Mn2GeO4 (P212121)

The starting structure is Materials Project mp-20223.

VASP relaxed the atoms and the lattice in PBE+U, with PBE PAW potentials (O, Mn_pv, Ge_d), a 520 eV cutoff, Gaussian smearing of 0.05 eV, U = 3.9 eV on Mn d and 2×4×5 k-points along the computed cell's own vectors. r2SCAN was run once at that geometry, with no U, from the same starting spins. The spins are collinear and spin–orbit coupling is left out, so no moment has an orbital part. An atom's moment is the part within a sphere round it, so the atoms' moments needn't add up to the cell's. In a test, such moments on V to Ni lay typically 0.2 to 0.4 μB from measured ordered moments. In a test, a search of spin orders like the one below ended with antiparallel spins for three in four known antiferromagnets, and with parallel ones for seven in eight ferromagnets.

Computing times, on virtual CPUs of a shared Intel Xeon server
Method | k-points | Work | Runs | Total CPU time
PBE+U (VASP) | 2×4×5 | 1 cell of 28 atoms, relaxed | 6 | 4.7 h
r2SCAN (VASP) | 2×4×5 | 1 cell of 28 atoms, fixed geometry | 1 | 1.8 h
A total includes any relaxation, mostly from another method's geometry, and further runs for band edges, spin states, other properties or references, whose cells and meshes can differ.

The relaxed crystal lies within 0.1 Å of the higher symmetry Pnma. In a test of crystals so near a higher symmetry, about one in twenty had stopped over 1 meV per atom short of its minimum. The PBE+U formation energy is against the pure elements, each relaxed by the same method but with no U on Mn. It includes the fitted corrections of Wang et al. (2021) that the Materials Project uses: −0.687 eV for each O and −1.668 eV for each Mn. In a test on known compounds, such values lay typically 0.05 eV per atom from measured enthalpies, and over 0.18 in one case of ten. It doesn't show whether the crystal is stable against other compounds.

The crystal is orthorhombic (P212121). Its 28-atom cell in POSCAR format:
Mn2GeO4
1.0
10.8837 0 0
0 6.3682 0
0 0 5.1309
O Mn Ge
16 8 4
Direct
0.9461 0.2506 0.2799
0.5539 0.7494 0.7799
0.0539 0.7506 0.7201
0.4461 0.2494 0.2201
0.5942 0.2491 0.7223
0.9058 0.7509 0.2223
0.4058 0.7491 0.2777
0.0942 0.2509 0.7777
0.8356 0.9718 0.7269
0.6644 0.0282 0.2269
0.1644 0.4718 0.2731
0.3356 0.5282 0.7731
0.1648 0.0301 0.2734
0.3352 0.9699 0.7734
0.8352 0.5301 0.7266
0.6648 0.4699 0.2266
0.0007 0.5017 0.0001
0.9993 0.0017 0.9999
0.2787 0.2494 0.991
0.7213 0.7494 0.009
0.4993 0.4983 0.5001
0.5007 0.9983 0.4999
0.2213 0.7506 0.491
0.7787 0.2506 0.509
0.5962 0.2492 0.066
0.9038 0.7508 0.566
0.4038 0.7492 0.934
0.0962 0.2508 0.434

Spin moments in μB, in the same order of atoms:
PBE+U: 0.01 −0.01 −0.01 0.01 0.01 −0.01 −0.01 0.01 −0.01 0.01 0.01 −0.01 −0.01 0.01 0.01 −0.01 4.62 −4.62 4.64 −4.64 −4.62 4.62 −4.64 4.64 0.00 0.00 0.00 0.00
r2SCAN: 0.02 −0.02 −0.02 0.02 0.02 −0.02 −0.02 0.02 −0.02 0.02 0.02 −0.02 −0.02 0.02 0.02 −0.02 4.55 −4.55 4.56 −4.56 −4.55 4.55 −4.56 4.56 0.00 0.00 0.00 0.00

Net spin moment of the 28-atom cell: PBE+U gives 0.00 μB, r2SCAN gives 0.00 μB
Formation energy: PBE+U gives −2.111 eV/atom
Volume: PBE+U gives 12.70 Å³ per atom

In PBE+U the state given has antiparallel spins that cancel, and a gap at the computed k-points. Its spins started with sizes of 5 μB on Mn. The crystal was first relaxed from a start with parallel spins, and two other patterns of signs were then tried at that geometry. The lower lay 19 meV per atom of Mn below the first state, so it was relaxed in its turn and is the one given. The first had parallel spins, with a net moment of 40.00 μB for this cell. An order that wasn't tried may lie lower. The relaxation kept the symmetry of the atoms and their starting spins. Any distortions of under 0.02 Å were then averaged out. The crystal started in the space group Pnma and ended in P212121. That change may belong to this one state at 0 K, and need not be seen in a sample.